Computed properties of Li2PbGeS2Se2 (P2)

This crystal was built from Li2PbSnS2Se2 (C2) by rearranging the S and Se atoms into a pattern of space group P2, then replacing Sn by Ge.

Method
PBEsol: plane-wave DFT (GPAW), gave the structure
HSE06: hybrid DFT (VASP), at the PBEsol geometry
PET-OMat-S: machine-learned potential, relaxed for itself
r2SCAN: meta-GGA DFT (VASP), relaxed for itself

Computing times, on virtual CPUs of a shared Intel Xeon server
Method | k-points | One run
PBEsol (GPAW) | 4×4×3 | 3.7 min on 2 CPUs
r2SCAN (VASP) | 4×4×3 | not given
HSE06 (VASP) | 2×2×2 | not given
DD-RSH-CAM (VASP) | 2×2×2 | not given
PET-OMat-S | n/a | under 1 s on 1 CPU
One run is the wall time to compute the 16-atom cell from scratch, at fixed geometry with those k-points, plus any analysis of its bands, orbitals and charges, which differs between methods. One run of DD-RSH-CAM (VASP) leaves out the run for its permittivity.

The relaxed crystal lies within 0.1 Å of the higher symmetry P21212. In a test of crystals so near a higher symmetry, about one in twenty had stopped over 1 meV per atom short of its minimum. Spin-orbit coupling is left out of the properties listed below, though the crystal holds Pb. The formation energy's elemental references include the S8 molecule.

Properties
Property | PBEsol | HSE06 | PET-OMat-S | r2SCAN
Band gap (eV) | 1.63 | 2.63 | n/a | 2.18
Formation energy (eV/atom) | −0.776 | n/a | −0.779 | −0.915
Volume per atom (Å³) | 21.79 | n/a | 22.99 | 22.48
Harmonic-mean electron mass (m_e) | 0.343 | n/a | n/a | 0.380
Harmonic-mean hole mass (m_e) | 0.55 | n/a | n/a | 0.64

In PBEsol the gap is indirect; the valence edge is mainly Se p and S p.

Stability
At 0 K, PET-OMat-S finds a vibration that is very soft or unstable.

Structure
Monoclinic, P2 (No. 3), with a = 6.697 Å, b = 6.701 Å, c = 7.769 Å, β = 90.1°
Li 2e (0.016, 0.014, 0.750), 2e (0.484, 0.483, 0.250)
S 2e (0.191, 0.294, 0.336), 2e (0.688, 0.200, 0.166)
Se 2e (0.289, 0.802, 0.170), 2e (0.209, 0.693, 0.671)
Ge 1b (0, 0.490, 1/2), 1c (1/2, 0.005, 0)
Pb 1d (1/2, 0.004, 1/2), 1a (0, 0.500, 0)

Ge has 2 S at 2.23 and 2 Se at 2.36 to 2.37 Å.